Cd2Zn4S2Te3Se (C2)

Cd2Zn4S2Te3Se was modelled from CdZn2STe2 (C222; itself made from ZnTe by substitution) by replacing 25% of the Te by Se in an ordered pattern.

How was it computed?
We optimised the atoms and lattice with plane-wave HSE06, keeping the symmetry. We then ran r2SCAN+SOC on the result. For comparison we relaxed it with r2SCAN and the machine-learned potential PET-OMat-S.

Computing times, on virtual CPUs of a shared AMD EPYC server
Method | k-points | One run
HSE06 | 7×7×7 | 2.3 min on 16 CPUs
r2SCAN | 7×7×7 | 3.5 min on 2 CPUs
r2SCAN+SOC | 7×7×7 | 3.4 min on 8 CPUs
PET-OMat-S | n/a | under 1 s on 1 CPU
One run is the wall time to compute the 12-atom cell from scratch, at fixed geometry with those k-points, plus any analysis of its bands, orbitals and charges, which differs between methods.

The formation energy's elemental references include the S8 molecule.

Where are the atoms?
The crystal is monoclinic, C2 (No. 5), with a = 8.259 Å, b = 19.230 Å, c = 4.181 Å, β = 120.0°. Its sites are S 4c (0.253, 0.4983, 0.505); Zn 2b (0, 0.0697, 1/2), 2b (0, 0.5680, 1/2), 2a (0, 0.4314, 0), 2a (0, 0.9239, 0); Cd 4c (0.259, 0.2534, 0.481); Se 2b (0, 0.8484, 1/2); Te 2b (0, 0.3457, 1/2), 2a (0, 0.6544, 0), 2a (0, 0.1552, 0).

What does the calculation predict?
Property | Method and value
Band gap (eV) | HSE06 gives 0.62, r2SCAN gives 0.28, r2SCAN+SOC gives 0.18
Formation energy (eV/atom) | HSE06 gives −0.528, r2SCAN gives −0.516, PET-OMat-S gives −0.405
Volume per atom (Å³) | HSE06 gives 23.96, r2SCAN gives 23.80, PET-OMat-S gives 24.44
Bulk modulus (GPa) | PET-OMat-S gives 53

In HSE06 the gap is indirect.

What is known of its stability?
At 0 K, PET-OMat-S finds no imaginary vibration in a supercell of 24 atoms. Its HSE06 energy of mixing from CdZn2STe2 and CdZn2SSe2 in the C222 structure is +8 meV/atom.